Relaxed structures from a DFT study of C on O's site in In2O3 (Ia-3)

They can include metastable forms and reference structures, such as a clean host or a free molecule. Learned potentials proposed many of the starting structures, and made any amorphous part.

A periodic cell (CIn32O47, charge +4), relaxed in r2SCAN:
80
Lattice="0 0 -10.1568 0 10.1568 0 10.1568 0 0" pbc="T T T"
In 0.018 0.002 -10.062
In 7.582 2.211 -10.091
In 2.577 7.898 -10.133
O 3.592 1.332 -9.258
O 6.488 3.742 -9.181
O 1.425 6.388 -9.2
O 8.738 8.736 -9.239
O 0.983 3.614 -8.859
O 6.351 0.961 -8.759
O 3.723 4.093 -8.755
O 6.04 6.487 -8.808
O 4.078 8.714 -8.826
O 8.809 5.94 -8.739
O 9.122 1.34 -8.515
O 1.252 9.222 -8.53
In 10.108 7.499 -8.057
In 5.068 2.574 -8.001
In 7.797 9.972 -7.794
In 2.964 0.026 -7.676
In 2.231 5.101 -7.663
In 7.259 5.04 -7.621
In 0.068 2.618 -7.278
In 5.049 7.588 -7.301
O 1.43 1.091 -6.462
O 4.181 1.417 -6.478
O 8.8 3.996 -6.466
O 3.737 6.058 -6.512
O 9.037 8.699 -6.493
O 6.342 9.18 -6.511
O 6.031 3.653 -6.406
O 0.938 6.632 -6.379
O 1.445 3.827 -6.064
O 6.528 6.401 -6.063
O 3.59 8.864 -6.013
In 0.497 9.603 -5.715
In 2.735 2.366 -5.259
In 5.048 0.015 -5.056
O 9.219 1.333 -5.147
In 5.11 5.12 -5.069
In 10.146 5.177 -5.091
In 2.618 7.229 -5.05
In 7.537 7.954 -5.118
In 7.556 2.998 -5.001
O 6.452 1.39 -4.123
O 3.691 3.802 -4.116
O 8.802 6.691 -4.04
O 1.413 8.84 -4.045
C 9.431 0.95 -3.932
O 3.526 1.052 -3.724
O 9.203 3.834 -3.734
O 1.395 6.06 -3.66
O 4.173 6.542 -3.738
O 6.182 8.804 -3.703
O 6.419 4.172 -3.611
O 9.06 9.888 -3.647
In 5.059 2.589 -2.874
In 0.145 7.526 -2.748
In 2.883 5.073 -2.519
In 7.968 5.132 -2.512
In 2.26 10.09 -2.468
In 7.184 0.06 -2.402
In 10.013 2.508 -2.212
In 5.123 7.597 -2.187
O 1.296 4.052 -1.489
O 6.42 6.04 -1.413
O 3.78 9.149 -1.449
O 5.981 1.467 -1.334
O 4.086 3.659 -1.347
O 9.209 6.479 -1.301
O 8.728 0.904 -1.188
O 1.012 8.714 -1.248
O 1.352 1.319 -1.131
O 8.688 3.694 -0.979
O 3.659 6.404 -0.984
O 6.487 8.804 -0.93
In 2.515 2.869 -0.074
In 5.036 0.006 -0.024
In 10.146 5.001 -0.025
In 5.066 5.069 -0.004
In 7.589 7.218 0.001

A periodic cell (CIn32O47, charge +4), relaxed in r2SCAN:
80
Lattice="0 0 -10.1568 0 10.1568 0 10.1568 0 0" pbc="T T T"
In 0.018 10.106 -10.155
In 10.137 5.111 -10.131
In 7.6 7.293 -10.14
O 1.411 6.473 -9.262
O 3.676 1.335 -9.214
O 6.525 3.744 -9.224
O 8.748 8.809 -9.194
O 9.207 1.435 -8.874
O 3.782 4.104 -8.788
O 6.047 6.497 -8.833
O 4.13 8.733 -8.82
O 6.446 0.961 -8.747
O 8.829 6.038 -8.715
O 1.352 9.21 -8.706
O 1.048 3.715 -8.631
In 5.118 2.532 -8.031
In 0.01 7.621 -8.01
In 2.349 5.26 -7.816
In 2.916 0 -7.653
In 7.262 5.089 -7.653
In 7.952 10.114 -7.663
In 10.085 2.518 -7.329
In 5.112 7.626 -7.296
O 1.409 1.143 -6.462
O 4.226 1.365 -6.484
O 6.022 3.673 -6.472
O 8.837 4.098 -6.454
O 3.769 6.054 -6.512
O 1.057 6.436 -6.504
O 6.441 9.176 -6.513
O 9.21 8.658 -6.438
O 8.757 1.308 -6.07
O 6.541 6.413 -6.059
O 3.643 8.819 -6.06
In 2.788 2.162 -5.189
In 7.485 2.792 -5.221
In 10.025 5.348 -5.213
In 0.016 10.071 -5.2
In 5.132 5.115 -5.081
In 2.578 7.291 -5.073
In 7.596 7.975 -5.081
In 5.092 10.088 -5.077
C 0.388 2.986 -4.485
O 3.643 3.763 -4.218
O 6.465 1.318 -4.131
O 8.676 6.415 -4.054
O 1.444 8.934 -4.115
O 0.866 1.919 -3.889
O 9.527 3.488 -3.836
O 3.685 0.975 -3.669
O 6.565 4.062 -3.703
O 1.294 6.08 -3.722
O 4.105 6.48 -3.741
O 6.059 8.713 -3.737
O 8.853 9.217 -3.699
In 5.105 2.54 -2.883
In 10.147 7.659 -2.851
In 2.842 5.095 -2.553
In 7.285 10.14 -2.551
In 7.894 5.159 -2.482
In 2.304 10.075 -2.49
In 5.085 7.606 -2.201
In 10.141 2.508 -1.873
O 8.825 0.931 -1.404
O 6.058 1.414 -1.368
O 4.096 3.669 -1.421
O 6.386 6.071 -1.423
O 3.806 9.164 -1.414
O 1.333 4.106 -1.332
O 9.176 6.522 -1.332
O 1.014 8.727 -1.343
O 1.492 1.296 -1.028
O 8.689 3.776 -1.016
O 3.633 6.403 -0.986
O 6.536 8.816 -0.989
In 7.58 2.181 -0.021
In 2.6 2.871 -0.007
In 5.091 5.079 -0.045
In 2.593 7.976 -0.005
In 5.127 10.136 -0.002

A periodic cell (CIn32O47, charge +4), relaxed in HSE06:
80
Lattice="0 0 -10.1568 0 10.1568 0 10.1568 0 0" pbc="T T T"
In 5.071 0.014 -10.107
In 7.555 2.303 -10.066
In 0.011 5.106 -10.082
In 5.084 5.126 -10.137
In 7.627 7.285 -10.138
In 2.59 7.941 -10.114
In 0.122 10.15 -10.06
O 3.628 1.352 -9.213
O 6.488 3.803 -9.156
O 1.44 6.445 -9.159
O 8.778 8.842 -9.2
O 9.191 1.435 -8.95
O 0.982 3.649 -8.815
O 6.07 6.53 -8.818
O 4.109 8.749 -8.811
O 6.419 1.013 -8.731
O 3.743 4.124 -8.738
O 8.82 6.064 -8.717
O 1.363 9.204 -8.66
In 5.086 2.593 -7.977
In 0.006 7.589 -7.96
In 7.926 10.146 -7.661
In 2.932 0.007 -7.624
In 2.225 5.107 -7.621
In 7.287 5.085 -7.608
In 10.154 2.582 -7.292
In 5.064 7.599 -7.302
O 4.178 1.412 -6.483
O 8.829 4.106 -6.471
O 3.755 6.059 -6.497
O 6.414 9.167 -6.526
O 1.421 1.049 -6.425
O 6.071 3.639 -6.409
O 0.987 6.526 -6.405
O 9.135 8.683 -6.404
O 8.796 1.306 -6.098
O 1.447 3.757 -6.057
O 6.499 6.382 -6.08
O 3.646 8.83 -6.043
In 2.751 2.341 -5.264
In 0.122 10.035 -5.343
In 7.553 7.882 -5.169
In 7.63 2.855 -5.099
In 0.021 5.118 -5.104
In 5.124 5.091 -5.087
In 2.58 7.266 -5.089
In 5.056 10.14 -5.128
O 6.39 1.342 -4.113
O 3.725 3.779 -4.11
O 8.788 6.57 -4.062
O 1.368 8.845 -4.097
O 6.096 8.696 -3.781
O 3.531 1.048 -3.721
O 9.307 3.649 -3.744
O 6.513 4.102 -3.672
O 1.405 6.032 -3.67
O 4.146 6.517 -3.74
O 8.895 9.538 -3.485
C 9.542 0.391 -2.99
In 5.089 2.612 -2.879
In 0.151 7.477 -2.796
In 2.954 5.115 -2.532
In 7.965 5.114 -2.535
In 2.251 10.082 -2.509
In 6.935 10.146 -2.518
In 5.096 7.579 -2.181
In 0.088 2.799 -2.12
O 8.95 0.872 -1.936
O 1.406 4.22 -1.359
O 6.451 6.066 -1.412
O 3.79 9.201 -1.432
O 6.109 1.49 -1.304
O 4.135 3.681 -1.344
O 9.214 6.462 -1.321
O 0.999 8.75 -1.305
O 1.368 1.406 -1.145
O 8.737 3.692 -0.956
O 3.679 6.443 -0.964
O 6.476 8.828 -0.941
In 2.577 2.92 0.001

A periodic cell (CIn32O47, charge +2, net moment 2 μB), relaxed in HSE06:
80
Lattice="0 0 -10.1568 0 10.1568 0 10.1568 0 0" pbc="T T T"
In 7.582 2.176 -10.154
In 2.592 2.893 -10.144
In 0.014 5.122 -10.142
In 5.073 5.085 -10.143
In 7.599 7.287 -10.117
In 2.567 7.934 -10.113
In 5.093 10.14 -10.135
In 10.153 10.091 -10.122
O 3.66 1.338 -9.185
O 6.519 3.735 -9.202
O 1.425 6.424 -9.166
O 8.73 8.8 -9.154
O 9.195 1.429 -8.856
O 0.965 3.644 -8.86
O 6.053 6.495 -8.798
O 4.106 8.737 -8.793
O 6.412 0.968 -8.738
O 3.753 4.108 -8.741
O 8.824 6.041 -8.726
O 1.344 9.18 -8.718
In 5.077 2.533 -7.984
In 0 7.624 -7.953
In 2.878 0.002 -7.612
In 2.24 5.111 -7.648
In 7.278 5.081 -7.624
In 7.924 10.127 -7.638
In 10.156 2.541 -7.313
In 5.08 7.62 -7.266
O 1.336 0.988 -6.477
O 6.018 3.671 -6.456
O 8.807 4.099 -6.458
O 3.755 6.071 -6.493
O 6.403 9.169 -6.489
O 4.115 1.428 -6.425
O 1.014 6.567 -6.425
O 9.163 8.704 -6.405
O 8.675 1.315 -6.137
O 1.455 3.797 -6.135
O 6.523 6.41 -6.035
O 3.637 8.83 -6.033
In 2.586 2.274 -5.16
In 7.513 2.801 -5.213
In 0.049 5.154 -5.191
In 5.107 5.103 -5.081
In 2.561 7.305 -5.064
In 7.601 7.94 -5.068
In 5.042 10.138 -5.075
In 10.1 10.135 -5.13
O 6.434 1.323 -4.12
O 9.655 3.101 -4.079
O 3.738 3.751 -4.119
O 8.762 6.295 -4.087
O 1.401 8.924 -4.072
C 0.383 2.121 -4.001
O 3.575 1.012 -3.669
O 6.6 4.052 -3.694
O 1.35 6.071 -3.676
O 4.119 6.499 -3.728
O 6.034 8.733 -3.727
O 8.798 9.131 -3.656
In 5.081 2.532 -2.882
In 0.006 7.61 -2.867
In 2.895 5.083 -2.542
In 7.892 5.169 -2.481
In 2.27 10.053 -2.467
In 7.264 10.134 -2.534
In 5.079 7.613 -2.182
In 0.036 2.496 -1.842
O 8.811 0.924 -1.37
O 6.046 1.403 -1.359
O 4.123 3.661 -1.359
O 1.356 4.122 -1.383
O 6.386 6.069 -1.398
O 3.779 9.152 -1.387
O 9.165 6.519 -1.323
O 0.995 8.693 -1.316
O 8.707 3.752 -1.076
O 1.5 1.269 -0.988
O 3.648 6.407 -0.964
O 6.514 8.812 -0.958

A periodic cell (CIn32O47, charge +1, net moment 1 μB), relaxed in HSE06:
80
Lattice="0 0 -10.1568 0 10.1568 0 10.1568 0 0" pbc="T T T"
In 2.581 2.887 -10.141
In 0.01 5.112 -10.144
In 5.074 5.08 -10.133
In 7.603 7.287 -10.112
In 2.561 7.942 -10.104
In 0.002 10.108 -10.135
In 5.087 10.151 -10.124
O 3.658 1.344 -9.171
O 6.525 3.738 -9.197
O 1.416 6.43 -9.161
O 8.733 8.803 -9.153
O 9.198 1.432 -8.882
O 0.964 3.649 -8.869
O 6.048 6.5 -8.79
O 4.104 8.747 -8.779
O 6.408 0.978 -8.734
O 3.753 4.11 -8.731
O 8.823 6.05 -8.723
O 1.343 9.182 -8.721
In 5.072 2.533 -7.948
In 0 7.64 -7.921
In 2.862 0.023 -7.588
In 2.232 5.117 -7.645
In 7.283 5.081 -7.614
In 7.923 10.13 -7.64
In 0.001 2.535 -7.32
In 5.076 7.629 -7.252
O 1.315 0.99 -6.52
O 8.815 4.115 -6.476
O 3.753 6.074 -6.486
O 6.4 9.175 -6.481
O 4.088 1.453 -6.385
O 6.033 3.676 -6.439
O 1.004 6.561 -6.41
O 9.166 8.738 -6.374
O 8.63 1.346 -6.206
O 1.459 3.807 -6.166
O 6.521 6.414 -6.03
O 3.637 8.834 -6.03
In 7.565 2.811 -5.181
In 0.062 5.098 -5.159
In 5.041 0.001 -5.067
In 2.5 2.28 -5.066
In 5.106 5.096 -5.075
In 2.55 7.309 -5.059
In 7.607 7.935 -5.059
In 10.053 0.065 -5.042
O 6.469 1.321 -4.105
C 0.432 2.023 -4.066
O 9.635 3.074 -4.125
O 3.749 3.756 -4.101
O 8.763 6.276 -4.087
O 1.411 8.891 -4.059
O 6.586 4.059 -3.678
O 1.352 6.049 -3.662
O 4.118 6.503 -3.723
O 6.019 8.734 -3.724
O 3.634 0.986 -3.63
O 8.767 9.072 -3.614
In 5.091 2.528 -2.878
In 0.013 7.598 -2.868
In 2.903 5.073 -2.538
In 7.894 5.167 -2.478
In 2.271 10.05 -2.474
In 7.267 10.13 -2.526
In 5.075 7.617 -2.177
In 0.058 2.5 -1.952
O 8.821 0.937 -1.394
O 1.36 4.123 -1.388
O 6.388 6.069 -1.387
O 3.774 9.15 -1.368
O 6.051 1.406 -1.346
O 4.129 3.655 -1.343
O 9.168 6.515 -1.318
O 0.99 8.692 -1.312
O 8.728 3.746 -1.094
O 1.501 1.275 -0.996
O 3.648 6.408 -0.953
O 6.506 8.811 -0.944
In 7.601 2.186 -0.005

A periodic cell (CIn32O47), relaxed in HSE06:
80
Lattice="0 0 -10.1568 0 10.1568 0 10.1568 0 0" pbc="T T T"
In 2.583 2.885 -10.132
In 5.085 5.07 -10.148
In 7.612 7.277 -10.131
In 2.558 7.933 -10.112
In 0.003 10.097 -10.105
In 5.086 10.15 -10.129
O 3.681 1.348 -9.159
O 6.523 3.73 -9.201
O 1.416 6.422 -9.165
O 8.724 8.79 -9.14
O 9.194 1.426 -8.864
O 0.968 3.648 -8.873
O 6.046 6.501 -8.801
O 4.105 8.743 -8.783
O 6.407 0.971 -8.729
O 3.765 4.114 -8.732
O 8.823 6.051 -8.747
O 1.349 9.146 -8.719
In 5.073 2.53 -7.928
In 10.149 7.633 -7.91
In 2.236 5.121 -7.653
In 2.86 0.025 -7.595
In 7.277 5.085 -7.631
In 7.929 10.134 -7.63
In 0.001 2.544 -7.321
In 5.08 7.632 -7.252
O 1.298 0.974 -6.593
O 8.815 4.137 -6.55
O 3.754 6.082 -6.49
O 6.396 9.181 -6.478
O 4.069 1.46 -6.367
O 6.042 3.679 -6.433
O 1 6.561 -6.402
O 9.176 8.758 -6.364
O 8.614 1.358 -6.21
O 1.472 3.819 -6.201
O 6.52 6.422 -6.036
O 3.64 8.836 -6.031
In 7.612 2.843 -5.164
In 0.058 5.066 -5.157
In 5.034 0.017 -5.061
In 5.101 5.092 -5.079
In 2.542 7.319 -5.056
In 7.617 7.945 -5.061
In 10.064 0.142 -5.024
In 2.418 2.272 -5.04
O 9.58 3.205 -4.175
O 6.478 1.332 -4.107
O 3.738 3.755 -4.107
O 8.759 6.291 -4.098
O 1.414 8.908 -4.054
C 0.439 2.06 -3.999
O 6.568 4.071 -3.678
O 1.355 6.06 -3.664
O 4.117 6.503 -3.727
O 6.019 8.737 -3.725
O 3.639 0.979 -3.61
O 8.769 9.088 -3.615
In 5.085 2.527 -2.892
In 0.011 7.606 -2.883
In 2.891 5.06 -2.543
In 7.934 5.126 -2.495
In 2.252 10.075 -2.453
In 7.267 10.135 -2.524
In 5.079 7.608 -2.182
In 0.078 2.431 -1.977
O 1.379 4.12 -1.368
O 6.41 6.051 -1.404
O 3.769 9.143 -1.371
O 8.786 0.886 -1.33
O 6.04 1.404 -1.349
O 4.136 3.648 -1.346
O 9.179 6.501 -1.334
O 0.981 8.681 -1.311
O 8.749 3.712 -1.092
O 3.659 6.402 -0.958
O 1.524 1.235 -0.894
O 6.499 8.799 -0.947
In 7.606 2.174 0
In 0.017 5.091 0.001

A periodic cell (CIn32O47, charge -1, net moment 1 μB), relaxed in HSE06:
80
Lattice="0 0 -10.1568 0 10.1568 0 10.1568 0 0" pbc="T T T"
In 0 10.143 -10.155
O 3.682 1.346 -9.189
O 6.503 3.729 -9.202
O 1.419 6.412 -9.195
O 8.723 8.803 -9.181
O 9.173 1.419 -8.838
O 0.963 3.661 -8.841
O 8.813 6.051 -8.75
O 6.046 6.495 -8.827
O 4.109 8.73 -8.827
O 1.345 9.146 -8.757
O 6.411 0.963 -8.741
O 3.741 4.106 -8.745
In 5.078 2.532 -7.961
In -0.001 7.622 -7.96
In 2.877 0.001 -7.643
In 7.957 0.006 -7.626
In 2.194 5.084 -7.64
In 7.275 5.075 -7.634
In 0 2.535 -7.309
In 5.079 7.62 -7.285
O 1.315 0.968 -6.661
O 8.818 4.113 -6.537
O 3.741 6.052 -6.519
O 6.419 9.18 -6.508
O 4.103 1.428 -6.41
O 6.051 3.661 -6.439
O 0.973 6.516 -6.431
O 9.192 8.751 -6.417
O 8.687 1.361 -6.111
O 1.428 3.773 -6.115
O 6.504 6.42 -6.065
O 3.657 8.813 -6.069
In 10.15 0.025 -5.078
In 2.52 2.21 -5.092
In 7.622 2.884 -5.096
In 0.005 5.065 -5.103
In 5.084 5.078 -5.091
In 2.546 7.264 -5.088
In 7.619 7.96 -5.083
In 5.073 10.152 -5.079
O 6.521 1.334 -4.118
O 3.695 3.741 -4.132
O 8.74 6.417 -4.135
O 1.449 8.762 -4.093
C 0.928 1.513 -3.808
O 9.14 3.702 -3.773
O 6.413 4.106 -3.665
O 1.344 6.014 -3.671
O 4.11 6.493 -3.746
O 6.037 8.721 -3.744
O 3.799 0.922 -3.609
O 8.782 9.132 -3.648
In 5.083 2.526 -2.9
In 0.006 7.605 -2.904
In 2.882 5.047 -2.56
In 7.96 5.08 -2.566
In 2.199 10.147 -2.534
In 7.28 10.145 -2.546
In 10.156 2.536 -2.195
In 5.07 7.61 -2.206
O 8.786 0.937 -1.384
O 6.046 1.414 -1.352
O 4.112 3.643 -1.353
O 1.357 4.122 -1.397
O 6.422 6.041 -1.433
O 9.179 6.492 -1.358
O 3.728 9.163 -1.417
O 0.96 8.708 -1.346
O 8.739 3.723 -0.994
O 3.657 6.406 -0.984
O 6.489 8.801 -0.976
O 1.459 1.294 -0.899
In 7.616 2.18 -0.011
In 2.538 2.876 0
In -0.001 5.076 -0.014
In 5.078 5.067 -0.016
In 7.617 7.27 -0.014
In 2.533 7.945 -0.014
In 5.075 10.153 -0.014

A periodic cell (CIn32O47, charge +3, net moment 1 μB), relaxed in HSE06:
80
Lattice="0 0 -10.1568 0 10.1568 0 10.1568 0 0" pbc="T T T"
In 7.61 7.287 -10.151
In 2.587 7.965 -10.152
In 0.009 10.101 -10.155
In 2.611 2.879 -10.143
In 10.147 5.117 -10.125
O 3.676 1.337 -9.195
O 6.536 3.735 -9.234
O 1.41 6.478 -9.229
O 8.745 8.8 -9.18
O 9.219 1.427 -8.895
O 6.444 0.964 -8.769
O 3.791 4.114 -8.773
O 6.056 6.496 -8.831
O 4.118 8.736 -8.811
O 8.831 6.051 -8.727
O 1.348 9.197 -8.712
O 1.068 3.702 -8.598
In 5.128 2.53 -8.028
In 0.002 7.626 -7.963
In 2.332 5.258 -7.801
In 7.27 5.084 -7.655
In 7.932 10.1 -7.674
In 2.893 10.15 -7.636
In 10.072 2.493 -7.324
In 5.099 7.617 -7.293
O 1.389 1.085 -6.451
O 4.202 1.378 -6.476
O 6.014 3.684 -6.477
O 8.833 4.094 -6.526
O 3.746 6.065 -6.507
O 1.021 6.395 -6.461
O 6.421 9.159 -6.515
O 9.214 8.701 -6.406
O 8.654 1.302 -6.16
O 6.529 6.414 -6.062
O 3.628 8.816 -6.048
In 2.781 2.184 -5.184
In 7.469 2.803 -5.214
In 10.088 0.042 -5.118
In 5.12 5.127 -5.075
In 10.035 5.23 -5.145
In 2.536 7.301 -5.064
In 7.602 7.965 -5.084
In 5.077 10.09 -5.083
O 0.951 3.289 -5.023
O 3.702 3.761 -4.182
O 6.418 1.319 -4.131
C 0.163 2.604 -4.135
O 8.682 6.384 -4.06
O 1.395 8.969 -4.1
O 9.169 3.352 -3.925
O 3.606 0.993 -3.668
O 6.5 4.089 -3.689
O 1.3 6.108 -3.673
O 4.085 6.506 -3.742
O 6.048 8.721 -3.741
O 8.811 9.193 -3.674
In 5.096 2.554 -2.881
In 10.13 7.651 -2.852
In 2.856 5.095 -2.548
In 7.907 5.108 -2.489
In 2.293 10.041 -2.471
In 7.272 10.154 -2.545
In 5.096 7.598 -2.202
In 0.064 2.506 -1.943
O 8.849 0.941 -1.418
O 6.061 1.417 -1.369
O 4.102 3.667 -1.397
O 6.403 6.06 -1.425
O 3.807 9.153 -1.408
O 1.369 4.126 -1.281
O 9.17 6.506 -1.335
O 1.006 8.708 -1.329
O 1.516 1.286 -1.026
O 8.754 3.751 -1.023
O 3.65 6.409 -0.979
O 6.53 8.816 -0.984
In 7.613 2.18 -0.034
In 5.099 5.08 -0.039
In 5.118 10.139 0.001

A periodic cell (CIn32O47, charge -2), relaxed in HSE06:
80
Lattice="0 0 -10.1568 0 10.1568 0 10.1568 0 0" pbc="T T T"
In 2.527 2.888 -10.135
In 0.002 10.149 -10.141
O 3.696 1.356 -9.176
O 6.504 3.737 -9.196
O 1.417 6.418 -9.193
O 8.718 8.806 -9.172
O 9.164 1.428 -8.822
O 0.951 3.685 -8.82
O 6.045 6.501 -8.823
O 4.109 8.735 -8.832
O 6.411 0.966 -8.736
O 3.743 4.117 -8.737
O 8.808 6.059 -8.749
O 1.347 9.138 -8.736
In 5.081 2.535 -7.95
In 10.155 7.629 -7.946
In 2.88 0.01 -7.633
In 7.964 0.017 -7.617
In 2.185 5.083 -7.633
In 7.278 5.081 -7.629
In 0.011 2.532 -7.294
In 5.078 7.631 -7.283
O 1.315 0.966 -6.666
O 8.823 4.121 -6.537
O 3.743 6.054 -6.52
O 6.424 9.183 -6.508
O 4.101 1.44 -6.406
O 6.058 3.669 -6.434
O 0.965 6.499 -6.436
O 9.193 8.766 -6.408
O 8.68 1.372 -6.117
O 1.44 3.769 -6.106
O 6.504 6.427 -6.064
O 3.671 8.814 -6.071
In 5.097 0.012 -5.081
In 7.64 2.894 -5.086
In 0.013 5.054 -5.091
In 5.082 5.08 -5.087
In 2.544 7.253 -5.094
In 7.632 7.968 -5.078
In 0.001 0.061 -5.029
In 2.492 2.187 -5.029
O 6.577 1.34 -4.112
O 3.696 3.75 -4.127
O 8.744 6.426 -4.137
O 1.413 8.686 -4.14
O 9.114 3.741 -3.762
C 0.992 1.423 -3.718
O 6.404 4.119 -3.659
O 1.348 5.98 -3.664
O 4.111 6.497 -3.744
O 6.046 8.717 -3.743
O 3.907 0.924 -3.611
O 8.774 9.126 -3.63
In 5.098 2.529 -2.902
In 0.018 7.605 -2.907
In 2.167 0.045 -2.554
In 2.887 5.04 -2.554
In 7.957 5.092 -2.561
In 7.285 10.15 -2.539
In 0.016 2.52 -2.229
In 5.054 7.631 -2.208
O 8.773 0.928 -1.364
O 1.363 4.139 -1.382
O 6.416 6.053 -1.43
O 9.171 6.498 -1.355
O 3.706 9.185 -1.424
O 6.051 1.425 -1.341
O 4.119 3.646 -1.343
O 0.948 8.693 -1.326
O 8.745 3.721 -0.995
O 3.659 6.416 -0.98
O 6.475 8.807 -0.969
O 1.423 1.329 -0.768
In 5.063 0.013 -0.02
In 7.626 2.185 -0.006
In 5.076 5.074 -0.014
In 10.154 5.078 -0.016
In 7.614 7.28 -0.013
In 2.52 7.959 -0.021

A periodic cell (CIn32O47, charge +3, net moment 1 μB), relaxed in HSE06:
80
Lattice="0 0 -10.1568 0 10.1568 0 10.1568 0 0" pbc="T T T"
In 0.125 0.001 -10.057
In 5.073 0.016 -10.104
In 7.562 2.304 -10.068
In 0.011 5.104 -10.086
In 5.085 5.125 -10.138
In 7.63 7.289 -10.14
In 2.589 7.942 -10.116
O 3.63 1.353 -9.212
O 6.491 3.805 -9.16
O 1.442 6.444 -9.159
O 8.778 8.845 -9.198
O 9.185 1.437 -8.942
O 0.983 3.648 -8.819
O 6.072 6.533 -8.82
O 4.11 8.751 -8.811
O 6.416 1.016 -8.725
O 3.747 4.127 -8.737
O 8.821 6.065 -8.719
O 1.365 9.2 -8.663
In 5.083 2.594 -7.972
In 0.006 7.593 -7.96
In 7.927 10.15 -7.657
In 2.929 0.011 -7.623
In 2.225 5.107 -7.622
In 7.288 5.086 -7.611
In 10.155 2.58 -7.293
In 5.064 7.603 -7.303
O 4.169 1.421 -6.475
O 8.828 4.106 -6.483
O 3.756 6.062 -6.5
O 6.41 9.169 -6.525
O 1.414 1.048 -6.439
O 6.073 3.642 -6.411
O 0.986 6.532 -6.406
O 9.134 8.684 -6.399
O 8.794 1.304 -6.088
O 1.447 3.764 -6.062
O 6.499 6.384 -6.082
O 3.645 8.832 -6.046
In 0.122 10.039 -5.334
In 2.731 2.335 -5.242
In 7.553 7.883 -5.165
In 7.632 2.857 -5.099
In 0.018 5.121 -5.111
In 5.121 5.091 -5.089
In 2.579 7.27 -5.091
In 5.054 10.145 -5.125
O 6.403 1.342 -4.113
O 3.726 3.782 -4.11
O 8.786 6.565 -4.065
O 1.374 8.846 -4.099
O 9.294 3.659 -3.753
O 6.093 8.692 -3.781
O 3.561 1.04 -3.714
O 6.505 4.103 -3.672
O 1.404 6.032 -3.673
O 4.144 6.521 -3.742
O 8.88 9.503 -3.463
C 9.542 0.35 -2.97
In 5.09 2.608 -2.879
In 0.148 7.478 -2.798
In 2.954 5.113 -2.535
In 7.967 5.11 -2.539
In 2.251 10.088 -2.51
In 6.931 10.145 -2.519
In 5.095 7.58 -2.181
In 0.107 2.802 -2.148
O 8.941 0.862 -1.939
O 1.409 4.228 -1.356
O 6.452 6.065 -1.414
O 3.788 9.2 -1.427
O 6.112 1.491 -1.3
O 4.138 3.68 -1.342
O 9.211 6.464 -1.32
O 0.999 8.747 -1.306
O 1.37 1.405 -1.143
O 8.747 3.684 -0.969
O 3.681 6.442 -0.965
O 6.476 8.828 -0.939
In 2.576 2.919 0

A periodic cell (CIn32O47, charge +4), relaxed in DD-RSH-CAM:
80
Lattice="0 0 -10.1568 0 10.1568 0 10.1568 0 0" pbc="T T T"
In 2.578 2.923 -10.152
In 5.07 0.014 -10.107
In 7.548 2.304 -10.061
In 0.015 5.112 -10.08
In 5.085 5.124 -10.137
In 7.625 7.284 -10.138
In 2.592 7.94 -10.111
In 0.126 10.137 -10.054
O 3.636 1.357 -9.215
O 1.436 6.447 -9.151
O 8.781 8.832 -9.192
O 6.478 3.797 -9.149
O 9.185 1.422 -8.958
O 0.979 3.658 -8.807
O 6.071 6.524 -8.817
O 4.107 8.754 -8.808
O 6.42 1.014 -8.735
O 3.738 4.122 -8.744
O 8.817 6.064 -8.72
O 1.369 9.199 -8.663
In 5.083 2.594 -7.977
In 0.005 7.584 -7.952
In 7.928 10.147 -7.664
In 2.932 0.007 -7.628
In 2.224 5.103 -7.616
In 7.286 5.085 -7.609
In 10.156 2.583 -7.292
In 5.064 7.599 -7.304
O 4.177 1.407 -6.49
O 8.828 4.104 -6.461
O 3.751 6.066 -6.495
O 6.421 9.16 -6.527
O 1.423 1.043 -6.423
O 6.072 3.65 -6.415
O 0.988 6.512 -6.404
O 9.137 8.688 -6.405
O 8.797 1.316 -6.112
O 1.451 3.749 -6.059
O 6.494 6.385 -6.084
O 3.655 8.827 -6.048
In 2.762 2.338 -5.27
In 0.118 10.036 -5.346
In 7.554 7.878 -5.173
In 7.626 2.866 -5.103
In 0.029 5.111 -5.097
In 5.121 5.095 -5.09
In 2.581 7.266 -5.092
In 5.061 10.139 -5.139
O 6.372 1.348 -4.114
O 3.743 3.774 -4.115
O 8.793 6.578 -4.058
O 1.36 8.84 -4.096
O 6.099 8.703 -3.783
O 3.511 1.045 -3.729
O 9.312 3.671 -3.725
O 6.524 4.107 -3.68
O 1.413 6.035 -3.669
O 4.145 6.513 -3.735
O 8.887 9.556 -3.489
C 9.523 0.391 -2.997
In 5.099 2.623 -2.882
In 0.154 7.473 -2.797
In 2.959 5.116 -2.529
In 7.969 5.118 -2.534
In 2.252 10.075 -2.501
In 6.931 10.149 -2.525
In 5.099 7.577 -2.18
In 0.076 2.803 -2.095
O 8.946 0.876 -1.961
O 4.132 3.689 -1.352
O 6.458 6.07 -1.405
O 3.785 9.193 -1.421
O 6.113 1.484 -1.31
O 1.411 4.214 -1.349
O 9.219 6.452 -1.325
O 1.002 8.746 -1.306
O 1.357 1.403 -1.143
O 3.687 6.446 -0.961
O 8.735 3.689 -0.944
O 6.468 8.828 -0.949
